Relaxed structures from a DFT study of Ag on B's site in BN (P63/mmc)

They can include metastable forms and reference structures, such as a clean host or a free molecule. Learned potentials proposed many of the starting structures, and made any amorphous part.

A periodic cell (48 B and 48 N atoms), relaxed in r2SCAN+rVV10:
96
Lattice="3.7508 -6.4965 6.5286 -7.5016 0 6.5286 -5.001 -8.662 0" pbc="T T T"
B -3.751 -9.384 1.632
N -6.251 -7.94 1.632
N -3.751 -7.94 1.632
B -5.001 -7.218 1.632
B -2.501 -7.218 1.632
N -5.001 -5.775 1.632
N -2.501 -5.775 1.632
B -3.751 -5.053 1.632
B -1.25 -5.053 1.632
N -3.751 -3.609 1.632
N -1.25 -3.609 1.632
B -2.501 -2.887 1.632
B 0 -2.887 1.632
N -2.5 -1.444 1.632
N 0 -1.444 1.632
B -1.25 -0.722 1.632
B -3.751 -12.271 4.896
N -5.001 -11.549 4.896
N -2.5 -11.549 4.896
B -7.502 -10.106 4.896
B -5.001 -10.106 4.896
B -2.5 -10.106 4.896
N -8.752 -9.384 4.896
N -6.251 -9.384 4.896
N -3.751 -9.384 4.896
N -1.25 -9.384 4.896
B -8.752 -7.94 4.896
B -6.251 -7.94 4.896
B -3.751 -7.94 4.896
B -1.25 -7.94 4.896
N -7.502 -7.218 4.896
N -5.001 -7.218 4.896
N -2.501 -7.218 4.896
N 0 -7.218 4.896
B -7.502 -5.775 4.896
B -5.001 -5.775 4.896
B -2.5 -5.775 4.896
B 0 -5.775 4.896
N -6.251 -5.053 4.896
N -3.751 -5.053 4.896
N -1.25 -5.053 4.896
N 1.25 -5.053 4.896
B -6.251 -3.609 4.896
B -3.751 -3.609 4.896
B -1.25 -3.609 4.896
N -5.001 -2.887 4.896
N -2.5 -2.887 4.896
B -5.001 -1.444 4.896
B -3.751 -13.715 8.161
N -6.251 -12.271 8.161
N -3.751 -12.271 8.161
B -7.502 -11.549 8.161
B -5.001 -11.549 8.161
B -2.5 -11.549 8.161
N -10.002 -10.106 8.161
N -7.502 -10.106 8.161
N -5.001 -10.106 8.161
N -2.5 -10.106 8.161
B -8.752 -9.384 8.161
B -6.251 -9.384 8.161
B -3.751 -9.384 8.161
B -1.25 -9.384 8.161
N -8.752 -7.94 8.161
N -6.251 -7.94 8.161
N -3.751 -7.94 8.161
N -1.25 -7.94 8.161
B -7.502 -7.218 8.161
B -5.001 -7.218 8.161
B -2.5 -7.218 8.161
B 0 -7.218 8.161
N -7.502 -5.775 8.161
N -5.001 -5.775 8.161
N -2.5 -5.775 8.161
N 0 -5.775 8.161
B -6.251 -5.053 8.161
B -3.751 -5.053 8.161
B -1.25 -5.053 8.161
N -6.251 -3.609 8.161
N -3.751 -3.609 8.161
B -5.001 -2.887 8.161
B -7.502 -14.437 11.425
N -8.752 -13.715 11.425
N -6.251 -13.715 11.425
B -8.752 -12.271 11.425
B -6.251 -12.271 11.425
N -7.502 -11.549 11.425
N -5.001 -11.549 11.425
B -7.502 -10.106 11.425
B -5.001 -10.106 11.425
N -6.251 -9.384 11.425
N -3.751 -9.384 11.425
B -6.251 -7.94 11.425
B -3.751 -7.94 11.425
N -5.001 -7.218 11.425
N -2.5 -7.218 11.425
B -5.001 -5.775 11.425

A periodic cell (1 Ag, 47 B and 48 N atoms, charge -2), relaxed in r2SCAN+rVV10:
96
Lattice="3.7508 -6.4965 6.5286 -7.5016 0 6.5286 -5.001 -8.662 0" pbc="T T T"
N -3.634 -8.008 1.216
B -1.29 -0.698 1.326
N -0.004 -1.451 1.38
N -2.498 -5.775 1.53
B -3.786 -5.039 1.5
B -1.268 -5.058 1.608
N -3.744 -3.577 1.604
N -1.248 -3.607 1.615
B -2.504 -2.877 1.634
B -0.003 -2.869 1.553
N -2.51 -1.45 1.641
Ag -5.116 -7.369 2.748
B -3.748 -12.273 4.921
N -5.003 -11.547 4.901
N -2.5 -11.548 4.913
B -7.506 -10.105 4.917
B -5.001 -10.109 4.939
B -2.496 -10.112 4.921
N -8.753 -9.382 4.909
N -1.247 -9.382 4.907
B -8.76 -7.935 4.913
B -1.242 -7.939 4.921
N -7.507 -7.215 4.945
N 0.005 -7.215 4.923
B -7.505 -5.773 4.919
B -2.495 -5.773 4.933
B 0.009 -5.769 4.921
N -3.748 -5.051 4.945
N -1.249 -5.05 4.911
N -6.252 -5.05 4.934
N 1.248 -5.046 4.927
B -6.252 -3.605 4.89
B -3.751 -3.606 4.907
B -1.249 -3.607 4.904
N -5 -2.886 4.893
N -2.502 -2.887 4.908
B -5.007 -1.437 4.899
N -6.254 -9.389 4.963
N -3.749 -9.388 4.954
B -6.263 -7.945 4.963
B -3.738 -7.947 4.971
N -5 -7.218 5.042
N -2.494 -7.216 4.952
B -5.001 -5.761 4.966
N -2.654 -14.509 7.512
B -3.763 -13.749 7.883
N -1.261 -12.151 7.925
B -11.217 -9.374 7.898
N -3.762 -12.268 7.972
B -2.478 -11.524 7.981
B -10.003 -7.253 7.972
B -4.985 -11.559 8.12
N -9.977 -10.139 8.094
N -2.523 -10.061 8.098
B -8.744 -9.389 8.142
N -8.714 -7.947 8.132
N -6.253 -12.269 8.191
B -7.497 -11.554 8.208
N -7.49 -10.112 8.197
N -5.001 -10.103 8.175
B -6.244 -9.386 8.204
B -3.756 -9.365 8.169
B -1.254 -9.375 8.156
N -6.24 -7.939 8.217
N -3.759 -7.923 8.227
N -1.258 -7.93 8.234
B -7.492 -7.221 8.187
B -5.002 -7.208 8.236
B -2.502 -7.214 8.246
B -0.001 -7.214 8.198
N -7.5 -5.775 8.18
N -5.006 -5.768 8.229
N -0.03 -5.773 8.183
B -3.752 -5.055 8.246
B -1.256 -5.052 8.226
B -6.26 -5.047 8.2
N -6.249 -3.61 8.157
N -3.745 -3.62 8.217
B -4.992 -2.895 8.164
N -2.51 -5.774 8.257
N -6.249 -13.709 11.428
B -6.252 -12.27 11.429
N -7.497 -11.545 11.424
N -4.998 -11.546 11.412
B -7.499 -10.108 11.425
B -4.999 -10.104 11.405
N -6.248 -9.382 11.409
N -3.749 -9.385 11.396
B -6.241 -7.935 11.439
B -3.751 -7.936 11.437
N -2.5 -7.217 11.432
B -7.507 -14.428 11.502
N -8.746 -13.708 11.464
B -8.749 -12.278 11.485
N -4.997 -7.221 11.453
B -4.991 -5.767 11.595

A periodic cell (1 Ag, 47 B and 48 N atoms, atomic moments summing to 1.6 μB), relaxed in r2SCAN+rVV10:
96
Lattice="3.7508 -6.4965 6.5286 -7.5016 0 6.5286 -5.001 -8.662 0" pbc="T T T"
B -1.26 -0.739 1.423
B -3.735 -9.416 1.544
N -5.011 -5.637 1.528
N -3.75 -3.591 1.528
B -2.501 -2.887 1.528
N -2.516 -1.454 1.472
N -0.002 -1.454 1.518
N -3.621 -8.021 1.639
B -2.471 -7.217 1.601
N -2.494 -5.77 1.613
B -1.249 -5.052 1.616
B -3.741 -5.039 1.551
N -1.251 -3.611 1.574
B -0.001 -2.89 1.574
Ag -5.17 -7.263 2.896
N 1.252 -5.051 4.837
B -3.747 -12.272 4.869
N -4.999 -11.548 4.905
N -2.499 -11.548 4.87
B -7.505 -10.108 4.946
B -2.495 -10.109 4.92
N -8.75 -9.382 4.914
N -1.248 -9.382 4.889
B -8.758 -7.94 4.942
B -1.243 -7.941 4.913
N 0.003 -7.217 4.858
B 0.004 -5.773 4.863
N -1.249 -5.052 4.901
B -6.252 -3.604 4.934
B -3.749 -3.604 4.943
B -1.248 -3.608 4.904
N -5 -2.888 4.912
N -2.499 -2.887 4.917
B -5.001 -1.442 4.887
B -4.998 -10.111 4.986
N -6.251 -9.387 5.027
N -3.747 -9.386 5.009
N -7.504 -7.217 5.032
N -2.494 -7.217 5.006
B -7.507 -5.77 4.999
B -2.494 -5.772 4.978
N -6.252 -5.05 5.027
N -3.746 -5.049 5.019
B -6.27 -7.952 5.115
B -3.727 -7.951 5.086
B -4.998 -5.751 5.1
N -4.997 -7.217 5.152
N -2.615 -14.495 7.834
B -3.782 -13.71 7.951
N -3.77 -12.263 8.038
B -2.523 -11.522 8.033
B -0.008 -7.216 8.04
N -0.031 -5.773 8.02
N -6.256 -12.271 8.133
B -5.009 -11.543 8.112
N -9.978 -10.132 8.073
N -2.515 -10.076 8.064
B -8.74 -9.391 8.118
B -3.759 -9.369 8.134
B -1.254 -9.375 8.077
N -8.721 -7.948 8.114
N -1.255 -7.934 8.104
B -1.267 -5.051 8.11
N -6.252 -3.613 8.149
B -4.996 -2.902 8.129
B -7.501 -11.553 8.155
N -7.494 -10.112 8.155
N -5.003 -10.099 8.153
B -6.251 -9.384 8.172
N -6.243 -7.94 8.18
N -3.756 -7.929 8.175
B -7.488 -7.217 8.162
B -5.001 -7.211 8.197
B -2.502 -7.216 8.154
N -7.5 -5.774 8.174
N -5.004 -5.771 8.192
N -2.51 -5.776 8.165
B -6.254 -5.051 8.181
B -3.753 -5.054 8.183
N -3.748 -3.616 8.161
B -7.504 -14.435 11.389
N -8.749 -13.714 11.352
N -6.25 -13.714 11.417
B -8.749 -12.274 11.385
B -6.252 -12.271 11.414
N -7.499 -11.549 11.386
N -4.999 -11.549 11.443
B -7.499 -10.107 11.389
B -4.999 -10.104 11.405
N -6.249 -9.384 11.375
N -3.748 -9.383 11.404
B -6.247 -7.94 11.368
B -3.749 -7.938 11.378
N -4.999 -7.218 11.355
N -2.498 -7.218 11.386
B -4.996 -5.772 11.368

A periodic cell (1 Ag, 47 B and 48 N atoms, charge +2), relaxed in r2SCAN+rVV10:
96
Lattice="3.7508 -6.4965 6.5286 -7.5016 0 6.5286 -5.001 -8.662 0" pbc="T T T"
N -0.003 -1.457 1.539
B -1.251 -0.754 1.492
B -3.755 -9.418 1.628
N -1.248 -3.613 1.649
B 0.004 -2.902 1.595
N -2.512 -1.449 1.637
B -1.234 -5.051 1.684
B -2.487 -2.889 1.704
N -3.634 -8.009 1.786
B -2.456 -7.212 1.779
N -2.491 -5.768 1.773
N -3.744 -3.586 1.818
B -3.721 -5.022 1.893
N -5.003 -5.65 2.021
B -3.763 -12.272 4.804
N -2.505 -11.55 4.804
B -0.007 -5.779 4.848
N 1.244 -5.053 4.766
N -5.002 -11.55 4.871
B -7.498 -10.109 4.911
B -5.001 -10.102 4.904
B -2.508 -10.097 4.88
N -8.752 -9.387 4.882
N -6.25 -9.384 4.915
N -3.751 -9.383 4.916
N -1.252 -9.388 4.905
B -8.741 -7.946 4.87
B -6.246 -7.94 4.93
B -3.753 -7.939 4.941
B -1.254 -7.939 4.915
N -7.5 -7.221 4.903
N -2.5 -7.22 4.94
N -0.001 -7.221 4.875
B -7.498 -5.78 4.911
B -2.501 -5.777 4.943
N -6.254 -5.054 4.939
N -1.25 -5.054 4.905
B -6.251 -3.614 4.911
B -3.749 -3.612 4.938
B -1.255 -3.611 4.902
N -5.001 -2.891 4.91
N -2.5 -2.888 4.925
B -4.998 -1.453 4.862
N -5.001 -7.218 4.966
B -5.003 -5.778 4.954
N -3.749 -5.054 4.955
Ag -1.101 -13.448 7.016
N -2.68 -14.526 7.741
B -3.789 -13.701 8.088
N -6.253 -12.277 8.148
N -5.004 -5.779 8.144
B -6.251 -5.058 8.143
B -3.756 -5.059 8.14
N -6.249 -3.615 8.141
N -3.755 -12.269 8.175
B -7.501 -11.554 8.153
B -5.011 -11.546 8.171
N -9.99 -10.117 8.176
N -7.498 -10.114 8.175
N -5.002 -10.109 8.198
B -8.74 -9.395 8.206
B -6.251 -9.387 8.179
B -3.762 -9.378 8.228
N -6.247 -7.947 8.171
N -3.755 -7.94 8.187
N -1.258 -7.94 8.225
B -7.486 -7.221 8.203
B -5.003 -7.221 8.157
B -2.509 -7.22 8.187
B -0.011 -7.228 8.186
N -7.499 -5.781 8.173
N -2.508 -5.779 8.165
N -0.019 -5.786 8.191
B -1.265 -5.053 8.161
N -3.749 -3.616 8.163
B -5 -2.9 8.159
B -2.53 -11.53 8.329
N -2.505 -10.091 8.295
B -1.252 -9.374 8.299
N -8.728 -7.953 8.263
B -7.478 -14.464 11.267
N -8.758 -13.727 11.292
B -8.76 -12.249 11.259
B -3.753 -7.952 11.328
N -5.004 -7.227 11.292
N -2.5 -7.227 11.316
B -5.037 -5.799 11.252
N -6.251 -13.72 11.352
B -6.242 -12.273 11.365
N -7.505 -11.556 11.371
N -5.003 -11.554 11.408
B -7.502 -10.099 11.408
B -5.004 -10.107 11.403
N -6.254 -9.387 11.403
N -3.753 -9.388 11.397
B -6.259 -7.946 11.365

A periodic cell (1 Ag, 47 B and 48 N atoms, charge +2, atomic moments summing to 1.5 μB), relaxed in r2SCAN+rVV10:
96
Lattice="3.7508 -6.4965 6.5286 -7.5016 0 6.5286 -5.001 -8.662 0" pbc="T T T"
B -3.724 -5.043 1.394
N -2.491 -5.774 1.54
B -2.497 -2.894 1.518
B -2.449 -7.211 1.632
B -1.243 -5.05 1.578
N -1.248 -3.609 1.571
B 0.002 -2.893 1.633
N -2.52 -1.458 1.559
B -1.261 -0.756 1.645
B -3.739 -9.412 1.722
N -6.42 -8.011 1.736
N 0 -1.444 1.685
N -3.581 -8.011 1.919
Ag -5.045 -6.822 2.886
B -3.75 -12.275 4.87
N -5.002 -11.553 4.906
N -2.499 -11.553 4.857
B -7.508 -10.113 4.947
B -2.496 -10.114 4.9
N -8.753 -9.388 4.92
N -1.249 -9.387 4.87
B -8.76 -7.947 4.937
B -1.241 -7.945 4.911
N 0.002 -7.221 4.864
B 0.005 -5.778 4.879
N -1.249 -5.057 4.919
N 1.251 -5.054 4.858
B -6.254 -3.602 4.922
B -1.251 -3.612 4.915
N -5.001 -2.893 4.914
N -2.501 -2.891 4.924
B -5.003 -1.445 4.893
B -5 -10.115 4.971
N -6.253 -9.393 5.009
N -3.748 -9.391 4.987
N -7.506 -7.222 5.014
N -2.494 -7.223 5.006
B -7.514 -5.778 4.978
B -2.488 -5.779 4.994
N -6.251 -5.057 4.996
N -3.748 -5.056 5.025
B -3.748 -3.604 4.95
B -6.281 -7.967 5.076
B -3.72 -7.965 5.061
N -5.001 -7.23 5.07
B -4.999 -5.751 5.119
N -1.251 -12.183 7.774
B -2.529 -11.532 7.908
N -3.768 -12.264 8.023
N -2.51 -10.095 7.971
N 0 -10.099 7.953
B -1.255 -9.383 7.993
B -3.812 -13.704 8.066
N -6.259 -12.274 8.118
B -7.506 -11.556 8.146
B -5.016 -11.545 8.081
N -7.497 -10.114 8.141
N -5.004 -10.106 8.098
B -8.74 -9.395 8.143
B -6.25 -9.387 8.133
B -3.761 -9.381 8.068
N -8.719 -7.95 8.11
N -6.244 -7.945 8.142
N -3.757 -7.942 8.124
N -1.262 -7.945 8.07
B -7.481 -7.217 8.137
B -2.51 -7.221 8.117
B -0.015 -7.228 8.074
N -2.515 -5.781 8.139
N -0.04 -5.785 8.057
B -1.277 -5.053 8.105
N -9.986 -10.122 8.161
B -5.002 -7.219 8.166
N -7.5 -5.775 8.152
N -5.006 -5.777 8.175
B -6.252 -5.054 8.18
B -3.757 -5.057 8.171
N -6.253 -3.612 8.181
N -3.751 -3.616 8.164
B -5 -2.901 8.172
B -7.503 -14.439 11.386
N -8.752 -13.718 11.36
N -6.251 -13.718 11.412
B -8.75 -12.276 11.37
B -6.255 -12.276 11.393
N -7.5 -11.551 11.362
N -5 -11.553 11.422
B -7.498 -10.109 11.365
B -5.001 -10.107 11.389
N -6.248 -9.386 11.36
N -3.75 -9.386 11.399
B -6.248 -7.942 11.369
B -3.75 -7.941 11.382
N -4.999 -7.221 11.369
N -2.5 -7.221 11.394
B -5.001 -5.777 11.372

A periodic cell (1 Ag, 47 B and 48 N atoms, charge -4), relaxed in r2SCAN+rVV10:
96
Lattice="3.7508 -6.4965 6.5286 -7.5016 0 6.5286 -5.001 -8.662 0" pbc="T T T"
N -2.488 -5.799 1.372
N 0.024 -1.443 1.372
B -1.262 -0.707 1.439
N -6.32 -7.999 1.51
B -3.766 -5.054 1.458
B -1.247 -5.076 1.488
N -3.73 -3.593 1.463
N -1.235 -3.62 1.517
B -2.492 -2.893 1.478
B 0.013 -2.875 1.521
N -2.508 -1.469 1.477
N -4.978 -5.688 1.577
Ag -5.007 -7.218 3.129
B -3.749 -12.274 4.927
N -5.001 -11.558 4.944
N -2.509 -11.542 4.925
B -2.531 -10.089 4.936
N -1.264 -9.376 4.888
B -1.28 -7.927 4.902
N -0.008 -7.215 4.865
B -7.501 -5.777 4.926
B 0.008 -5.771 4.885
N -6.245 -5.074 4.943
N 1.256 -5.053 4.894
N -1.239 -5.048 4.911
B -6.244 -3.637 4.866
B -3.752 -3.626 4.934
B -1.248 -3.609 4.929
N -4.998 -2.896 4.883
N -2.498 -2.888 4.94
B -7.492 -10.093 4.987
B -5.002 -10.111 5.015
N -8.749 -9.381 4.998
N -3.773 -9.377 5.005
B -8.74 -7.92 4.992
B -6.148 -7.901 5.039
B -3.876 -7.869 4.976
N -7.477 -7.211 4.972
N -2.514 -7.203 4.982
B -4.983 -5.88 5.031
B -2.493 -5.773 4.979
N -3.736 -5.059 5.018
B -5.011 -1.441 4.956
N -6.242 -9.391 5.058
N -5.007 -7.207 5.876
N -11.017 -8.081 7.188
B -4.999 -7.218 7.522
B -11.201 -9.385 7.766
B -9.975 -7.266 7.763
N -6.256 -7.955 8.007
N -3.737 -7.94 7.972
N -4.999 -5.761 7.998
B -3.735 -13.749 8.09
N -3.745 -12.274 8.149
B -2.457 -11.546 8.109
N -4.995 -10.107 8.111
N -2.502 -10.084 8.082
B -6.242 -9.374 8.128
B -3.742 -9.362 8.055
B -1.243 -9.387 8.065
N -1.247 -7.944 8.111
B -7.482 -7.235 8.097
B -2.51 -7.23 8.069
B 0.001 -7.224 8.074
N -7.489 -5.781 8.052
N -2.512 -5.777 8.102
N -0.027 -5.782 8.082
B -6.231 -5.058 8.077
B -3.768 -5.061 8.134
B -1.263 -5.064 8.143
N -6.249 -12.276 8.194
B -4.98 -11.556 8.161
N -9.995 -10.111 8.194
B -8.743 -9.387 8.206
N -8.741 -7.947 8.172
N -6.246 -3.608 8.154
B -4.996 -2.887 8.228
B -7.493 -11.553 8.254
N -7.494 -10.11 8.259
N -3.746 -3.611 8.265
B -5.002 -10.107 11.349
N -3.747 -9.396 11.344
N -5.004 -11.544 11.38
B -7.516 -10.107 11.409
N -6.259 -9.381 11.358
B -6.249 -7.933 11.388
B -3.735 -7.94 11.441
B -6.253 -12.284 11.473
N -7.509 -11.545 11.472
N -5 -7.22 11.452
B -4.977 -5.764 11.531
N -6.233 -13.701 11.582
B -8.761 -12.288 11.552
N -2.502 -7.238 11.568
N -8.758 -13.708 11.666
B -7.486 -14.446 12.108

A periodic cell (1 Ag, 47 B and 48 N atoms, charge -3, atomic moments summing to 0.6 μB), relaxed in r2SCAN+rVV10:
96
Lattice="3.7508 -6.4965 6.5286 -7.5016 0 6.5286 -5.001 -8.662 0" pbc="T T T"
N -2.506 -5.785 1.338
N 0.006 -1.448 1.271
N -1.256 -3.611 1.448
B -2.514 -2.882 1.392
B -0.004 -2.868 1.437
B -1.276 -0.708 1.406
B -1.273 -5.064 1.461
B -3.778 -5.036 1.521
N -6.315 -8.011 1.616
N -4.957 -5.655 1.873
Ag -4.407 -7.626 2.678
B -3.763 -7.934 4.842
N -5.004 -2.891 4.843
N -2.511 -11.548 4.945
B -7.515 -10.093 4.933
N -8.761 -9.376 4.91
N -1.26 -9.379 4.898
B -8.773 -7.919 4.903
B -1.256 -7.931 4.934
N -7.508 -7.209 4.938
N -0.001 -7.212 4.894
B -7.51 -5.768 4.895
B 0.001 -5.768 4.915
N -1.254 -5.046 4.936
N 1.244 -5.047 4.913
B -6.259 -3.606 4.851
B -3.759 -3.611 4.905
B -1.257 -3.604 4.938
N -2.508 -2.882 4.915
B -5.024 -1.436 4.87
B -3.756 -12.269 4.952
N -5.012 -11.546 4.966
B -5.005 -10.101 5.014
B -2.516 -10.107 4.963
N -6.261 -9.377 5.006
N -3.759 -9.398 5.04
B -6.264 -7.925 5.036
N -2.488 -7.207 5.017
B -5.014 -5.768 5.03
B -2.501 -5.778 4.989
N -3.754 -5.05 4.992
N -6.26 -5.044 4.951
N -5.025 -7.2 5.153
N -10.965 -8.098 7.006
B -11.209 -9.355 7.736
B -10.004 -7.27 7.746
N -0.002 -10.078 7.934
N 1.224 -7.956 7.922
B -0.009 -7.215 8.044
N -9.989 -10.115 8.119
N -2.512 -10.082 8.131
B -1.257 -9.376 8.054
N -8.741 -7.951 8.135
N -1.266 -7.93 8.091
N -7.509 -5.777 8.115
N -0.026 -5.775 8.122
N -6.255 -3.605 8.108
B -3.717 -13.753 8.191
N -6.248 -12.273 8.232
B -4.972 -11.565 8.248
N -7.491 -10.113 8.249
N -4.997 -10.108 8.232
B -8.745 -9.391 8.167
B -6.243 -9.388 8.246
B -3.748 -9.376 8.177
N -6.252 -7.941 8.244
N -3.762 -7.929 8.196
B -7.512 -7.224 8.186
B -5.007 -7.212 8.224
B -2.509 -7.211 8.169
N -5.015 -5.768 8.236
N -2.516 -5.769 8.199
B -3.759 -5.052 8.245
B -1.255 -5.059 8.198
B -6.267 -5.045 8.164
N -3.751 -3.61 8.25
B -5.002 -2.878 8.18
N -3.735 -12.277 8.28
B -7.495 -11.555 8.251
B -2.445 -11.551 8.277
N -5.004 -11.541 11.35
B -5.006 -10.103 11.34
N -3.756 -9.385 11.321
N -6.246 -13.695 11.44
B -6.259 -12.279 11.407
N -7.512 -11.544 11.437
B -7.513 -10.107 11.408
N -6.258 -9.379 11.359
B -6.247 -7.931 11.4
B -3.74 -7.93 11.388
N -5.004 -7.213 11.418
N -2.507 -7.234 11.433
B -8.761 -12.29 11.518
B -4.987 -5.76 11.509
N -8.768 -13.706 11.603
B -7.478 -14.45 11.983

A periodic cell (1 Ag, 47 B and 48 N atoms, charge -1, atomic moments summing to 0.8 μB), relaxed in r2SCAN+rVV10:
96
Lattice="3.7508 -6.4965 6.5286 -7.5016 0 6.5286 -5.001 -8.662 0" pbc="T T T"
N -3.619 -7.977 1.449
N -0.007 -1.428 1.43
B -1.292 -0.699 1.357
B -2.459 -7.23 1.546
B -0.003 -2.856 1.546
N -2.528 -1.462 1.513
N -2.473 -5.77 1.619
N -4.998 -5.638 1.63
B -3.735 -5.049 1.599
B -1.242 -5.044 1.623
N -3.75 -3.596 1.575
N -1.243 -3.6 1.587
B -2.504 -2.887 1.563
Ag -5.12 -7.379 2.87
N 1.252 -5.05 4.844
B -3.748 -12.273 4.882
N -4.999 -11.547 4.909
N -2.499 -11.548 4.886
B -7.503 -10.106 4.934
B -2.497 -10.109 4.925
N -8.751 -9.383 4.907
N -1.249 -9.381 4.904
B -8.759 -7.938 4.93
B -1.242 -7.938 4.92
N 0.004 -7.215 4.874
B 0.006 -5.771 4.876
N -1.248 -5.05 4.908
B -6.252 -3.605 4.923
B -3.749 -3.605 4.936
B -1.247 -3.608 4.908
N -4.999 -2.887 4.905
N -2.499 -2.886 4.918
B -5.002 -1.441 4.886
B -5 -10.109 4.972
N -6.252 -9.387 5.003
N -3.748 -9.384 4.996
B -6.268 -7.943 5.044
N -7.511 -7.214 5.007
N -2.492 -7.214 4.997
B -7.507 -5.771 4.977
B -2.494 -5.771 4.969
N -6.253 -5.049 5.002
N -3.747 -5.049 5.002
B -3.732 -7.944 5.051
N -4.999 -7.215 5.13
B -5 -5.754 5.061
N -2.629 -14.478 7.701
B -3.789 -13.754 7.934
N -3.774 -12.284 8.044
N -9.98 -10.121 8.045
B -11.232 -9.368 7.974
B -5.001 -11.561 8.128
B -2.518 -11.551 8.078
N -2.513 -10.092 8.095
B -8.739 -9.386 8.105
B -1.255 -9.384 8.12
N -8.694 -7.944 8.105
B -0.017 -7.225 8.091
N -0.061 -5.785 8.086
N -6.255 -3.599 8.133
B -4.999 -2.886 8.117
N -6.264 -12.272 8.158
B -7.505 -11.551 8.167
N -7.491 -10.11 8.161
N -5.004 -10.112 8.168
B -6.244 -9.387 8.181
B -3.756 -9.386 8.151
N -6.233 -7.942 8.191
N -3.756 -7.942 8.189
N -1.27 -7.943 8.151
B -7.474 -7.211 8.163
B -4.995 -7.214 8.205
B -2.509 -7.219 8.184
N -7.487 -5.766 8.172
N -5.006 -5.772 8.196
N -2.524 -5.778 8.196
B -1.278 -5.054 8.157
B -6.249 -5.037 8.177
B -3.76 -5.049 8.197
N -3.754 -3.611 8.169
B -7.505 -14.433 11.409
N -8.749 -13.712 11.365
N -6.251 -13.712 11.417
B -8.75 -12.275 11.407
B -6.254 -12.27 11.424
N -7.501 -11.547 11.405
N -5.001 -11.547 11.443
B -7.5 -10.106 11.409
B -5.001 -10.104 11.411
N -6.25 -9.382 11.39
N -3.749 -9.385 11.401
B -6.246 -7.937 11.386
B -3.749 -7.938 11.388
N -4.998 -7.219 11.364
N -2.499 -7.217 11.388
B -4.995 -5.772 11.404

A periodic cell (1 Ag, 47 B and 48 N atoms, charge +1, atomic moments summing to 0.8 μB), relaxed in r2SCAN+rVV10:
96
Lattice="3.7508 -6.4965 6.5286 -7.5016 0 6.5286 -5.001 -8.662 0" pbc="T T T"
N -3.575 -8.011 1.425
N 0 -1.447 1.549
B -1.256 -0.746 1.543
B -3.741 -9.413 1.551
B 0.004 -2.891 1.615
B -2.444 -7.211 1.678
B -1.235 -5.049 1.703
N -1.246 -3.608 1.688
B -2.493 -2.89 1.74
N -2.515 -1.454 1.671
N -2.486 -5.769 1.76
B -3.72 -5.038 1.893
N -3.747 -3.598 1.851
N -5.004 -5.681 2.02
B -3.764 -12.275 4.774
N -2.503 -11.554 4.753
B -2.504 -10.1 4.842
N 1.245 -5.058 4.754
N -5 -11.551 4.854
B -7.499 -10.109 4.917
B -5.002 -10.104 4.885
N -8.75 -9.386 4.888
N -6.25 -9.387 4.911
N -3.749 -9.387 4.885
N -1.251 -9.39 4.882
B -8.742 -7.946 4.854
B -6.246 -7.942 4.926
B -3.753 -7.941 4.931
B -1.253 -7.941 4.908
N -7.498 -7.222 4.902
N -2.5 -7.222 4.935
N -0.001 -7.222 4.881
B -7.498 -5.78 4.919
B -2.501 -5.778 4.948
B -0.009 -5.78 4.85
N -1.25 -5.055 4.91
B -6.251 -3.615 4.939
B -1.252 -3.612 4.904
N -5.001 -2.891 4.941
N -2.498 -2.89 4.94
B -4.993 -1.453 4.877
N -4.999 -7.221 4.963
B -4.999 -5.779 4.963
N -6.251 -5.056 4.956
N -3.748 -5.054 4.972
B -3.749 -3.612 4.959
Ag -1.232 -13.297 6.902
N -2.675 -14.508 7.887
B -3.758 -5.06 8.148
N -6.25 -3.614 8.138
B -4.998 -2.902 8.142
B -3.805 -13.711 8.157
N -6.256 -12.276 8.176
N -3.762 -12.27 8.238
B -7.5 -11.554 8.159
B -5.012 -11.549 8.208
N -9.984 -10.124 8.157
N -7.495 -10.114 8.174
N -5.003 -10.111 8.217
B -8.738 -9.394 8.185
B -6.249 -9.389 8.185
N -8.714 -7.951 8.242
N -6.242 -7.948 8.179
N -3.754 -7.945 8.2
N -1.261 -7.947 8.249
B -7.478 -7.218 8.203
B -5 -7.224 8.166
B -2.509 -7.224 8.205
B -0.014 -7.23 8.218
N -7.495 -5.776 8.184
N -5.003 -5.781 8.15
N -2.512 -5.782 8.182
N -0.038 -5.788 8.222
B -6.249 -5.057 8.15
B -1.272 -5.055 8.194
N -3.747 -3.617 8.159
B -3.762 -9.382 8.255
B -1.253 -9.381 8.335
B -2.531 -11.533 8.39
N -2.509 -10.094 8.354
B -7.473 -14.465 11.244
N -8.752 -13.729 11.236
B -8.754 -12.251 11.19
B -5.031 -5.801 11.235
N -6.247 -13.721 11.302
B -6.239 -12.278 11.335
N -7.502 -11.556 11.318
B -3.752 -7.951 11.349
N -5.005 -7.228 11.307
N -2.498 -7.23 11.32
N -5.002 -11.554 11.417
B -7.502 -10.102 11.388
B -5.002 -10.109 11.425
N -6.254 -9.389 11.417
N -3.753 -9.388 11.431
B -6.259 -7.948 11.381
